Relaxed structures: InGaAl4N6

Hydrostatic pressure was applied to InGaAl4N6. The atoms and the lattice relaxed at each pressure.

InGaAl4N6 (P3m1), relaxed in PBEsol (VASP):
{"group": "P3m1", "cell": {"a": 3.185, "c": 15.566}, "sites": [["Al", "1a", 0, 0, 0.3218], ["Al", "1a", 0, 0, 0.6787], ["Al", "1b", "1/3", "2/3", 0.1632], ["Al", "1b", "1/3", "2/3", 0.8375], ["Ga", "1a", 0, 0, 0.0009], ["In", "1b", "1/3", "2/3", 0.5021], ["N", "1a", 0, 0, 0.1266], ["N", "1a", 0, 0, 0.4422], ["N", "1a", 0, 0, 0.8004], ["N", "1b", "1/3", "2/3", 0.2848], ["N", "1b", "1/3", "2/3", 0.6425], ["N", "1b", "1/3", "2/3", 0.9592]]}

InGaAl4N6 (P3m1), at 2.5 GPa, relaxed in PBEsol (VASP):
{"group": "P3m1", "cell": {"a": 3.171, "c": 15.5}, "sites": [["Al", "1a", 0, 0, 0.3217], ["Al", "1a", 0, 0, 0.6788], ["Al", "1b", "1/3", "2/3", 0.1632], ["Al", "1b", "1/3", "2/3", 0.8375], ["Ga", "1a", 0, 0, 0.0009], ["In", "1b", "1/3", "2/3", 0.5023], ["N", "1a", 0, 0, 0.1266], ["N", "1a", 0, 0, 0.4421], ["N", "1a", 0, 0, 0.8005], ["N", "1b", "1/3", "2/3", 0.2848], ["N", "1b", "1/3", "2/3", 0.6426], ["N", "1b", "1/3", "2/3", 0.9592]]}

InGaAl4N6 (P3m1), at 5 GPa, relaxed in PBEsol (VASP):
{"group": "P3m1", "cell": {"a": 3.158, "c": 15.438}, "sites": [["Al", "1a", 0, 0, 0.3216], ["Al", "1a", 0, 0, 0.6788], ["Al", "1b", "1/3", "2/3", 0.1631], ["Al", "1b", "1/3", "2/3", 0.8374], ["Ga", "1a", 0, 0, 0.0009], ["In", "1b", "1/3", "2/3", 0.5025], ["N", "1a", 0, 0, 0.1266], ["N", "1a", 0, 0, 0.4419], ["N", "1a", 0, 0, 0.8005], ["N", "1b", "1/3", "2/3", 0.2848], ["N", "1b", "1/3", "2/3", 0.6426], ["N", "1b", "1/3", "2/3", 0.9592]]}

InGaAl4N6 (P3m1), at 7.5 GPa, relaxed in PBEsol (VASP):
{"group": "P3m1", "cell": {"a": 3.145, "c": 15.379}, "sites": [["Al", "1a", 0, 0, 0.3215], ["Al", "1a", 0, 0, 0.6789], ["Al", "1b", "1/3", "2/3", 0.1631], ["Al", "1b", "1/3", "2/3", 0.8374], ["Ga", "1a", 0, 0, 0.0009], ["In", "1b", "1/3", "2/3", 0.5027], ["N", "1a", 0, 0, 0.1266], ["N", "1a", 0, 0, 0.4418], ["N", "1a", 0, 0, 0.8006], ["N", "1b", "1/3", "2/3", 0.2847], ["N", "1b", "1/3", "2/3", 0.6427], ["N", "1b", "1/3", "2/3", 0.9592]]}

InGaAl4N6 (P3m1), at 10 GPa, relaxed in PBEsol (VASP):
{"group": "P3m1", "cell": {"a": 3.133, "c": 15.322}, "sites": [["Al", "1a", 0, 0, 0.3214], ["Al", "1a", 0, 0, 0.6789], ["Al", "1b", "1/3", "2/3", 0.163], ["Al", "1b", "1/3", "2/3", 0.8374], ["Ga", "1a", 0, 0, 0.0009], ["In", "1b", "1/3", "2/3", 0.5028], ["N", "1a", 0, 0, 0.1266], ["N", "1a", 0, 0, 0.4417], ["N", "1a", 0, 0, 0.8006], ["N", "1b", "1/3", "2/3", 0.2847], ["N", "1b", "1/3", "2/3", 0.6428], ["N", "1b", "1/3", "2/3", 0.9592]]}
